Trigonal Mg3CdZn4O8 from first principles

This crystal was derived from MgZnO2 (Pc; itself made from ZnO by substitution) by relaxing it anew from a structure of space group R-3m, then replacing 25% of the Mg by Cd in an ordered pattern.

We optimised the atoms and lattice with plane-wave PBEsol in VASP, keeping the symmetry. We then ran mBJ (VASP) on the result. For comparison we relaxed it with the machine-learned potential SevenNet-l3i5.

Computing times, on virtual CPUs of a shared server
Method | k-points | Work | Runs | Total CPU time
PBEsol (VASP) | 5×5×5 | 5 cells of 16 atoms, relaxed | 50 | 2.4 h
mBJ (VASP) | 5×5×5 | 5 cells of 16 atoms, fixed geometry | 8 | 91 min
SevenNet-l3i5 | n/a | 5 cells of 16 atoms, relaxed, some with phonons and elastic constants | 69 | 1.4 min
This crystal was computed as one of a series. A total includes any relaxation, mostly from another method's geometry, and further runs for band edges, spin states, other properties or references, whose cells and meshes can differ.

{"space_group": "R-3m (No. 166, hexagonal axes)", "abc_angstrom": [6.128, 6.128, 14.88], "angles": [90, 90, 120], "sites": [["O", "6c", 0, 0, 0.2522], ["O", "18h", 0.1742, 0.3484, 0.0851], ["Cd", "3a", 0, 0, 0], ["Mg", "9e", 0, 0.5, 0], ["Zn", "9d", 0, 0.5, 0.5], ["Zn", "3b", 0, 0, 0.5]]}

Mg has 6 O at 2.14 Å; Zn has 6 O at 2.08 to 2.18 Å; Cd has 6 O at 2.24 Å.

Property | Method and value
Band gap (eV) | PBEsol gives 0.94, mBJ gives 2.80
Formation energy (eV/atom) | PBEsol gives −1.842, SevenNet-l3i5 gives −1.749
Volume per atom (Å³) | PBEsol gives 10.08, SevenNet-l3i5 gives 10.48
Bulk modulus (GPa) | SevenNet-l3i5 gives 159
Harmonic-mean electron mass (m_e) | PBEsol gives 0.224, mBJ gives 0.339

In PBEsol the gap is direct in this ordered cell; the valence edge is mainly O p; the conduction edge is mainly O s and Zn s.

At 0 K, SevenNet-l3i5 finds no imaginary vibration at the zone centre. Its PBEsol energy of mixing from MgZnO2 and CdZnO2 in the R-3m structure is +36 meV/atom.